Computed properties of SnHgZn2Te2Se2 (P1)

This crystal was modelled from MgHgZn2Te4 (I-4; itself made from HgTe by substitution) by replacing 50% of the Te by Se in an ordered pattern, then replacing Mg by Sn.

We optimised the atoms and lattice with plane-wave HSE06 in our DFT code. For comparison we relaxed it with r2SCAN (our DFT code) and the machine-learned potential MACE-MPA-0.

Computing times, on virtual CPUs of a shared Intel Xeon server
Method | k-points | One run
HSE06 (our DFT code) | 3×3×4 | 2.5 min on 2 CPUs
r2SCAN (our DFT code) | 5×5×6 | 2.6 min on 2 CPUs
GLLB-SC (GPAW) | 5×5×6 | not given
DD-RSH-CAM (our DFT code) | 3×3×4 | 2.1 min on 2 CPUs
MACE-MPA-0 | n/a | under 1 s on 1 CPU
One run is the wall time to compute the 8-atom cell from scratch, at fixed geometry with those k-points, plus any analysis of its bands, orbitals and charges, which differs between methods. One run of DD-RSH-CAM (our DFT code) leaves out the run for its permittivity. Semilocal runs correct the energies, forces and stresses of HSE06 (our DFT code) for a coarse k-mesh, and a single run's time leaves them out.

Spin-orbit coupling is left out of the properties listed below, though the crystal holds Hg and Te.

The crystal is triclinic, P1 (No. 1), with a = 5.806 Å, b = 6.474 Å, c = 7.312 Å, α = 109.1°, β = 112.7°, γ = 90.4°. Its sites are Sn (0.163, 0.742, 0.508); Zn (0.996, 0.008, 0.981), (0.770, 0.241, 0.498); Se (0.134, 0.175, 0.776), (0.867, 0.298, 0.218); Te (0.661, 0.627, 0.732), (0.386, 0.894, 0.263); Hg (0.522, 0.514, 0.024).

Band gap (eV): HSE06 gives 1.21, r2SCAN gives 0.83
Formation energy (eV/atom): HSE06 gives −0.438, r2SCAN gives −0.404, MACE-MPA-0 gives −0.356
Volume per atom (Å³): HSE06 gives 29.61, r2SCAN gives 29.32, MACE-MPA-0 gives 30.81
Bulk modulus (GPa): MACE-MPA-0 gives 23
Harmonic-mean electron mass (m_e): r2SCAN gives 0.461
Harmonic-mean hole mass (m_e): HSE06 gives 0.56, r2SCAN gives 0.58

In HSE06 the gap is indirect. PBEsol in our DFT code disagrees on the band gap, giving 0.52 eV.

At 0 K, MACE-MPA-0 finds no imaginary vibration in a supercell of 64 atoms.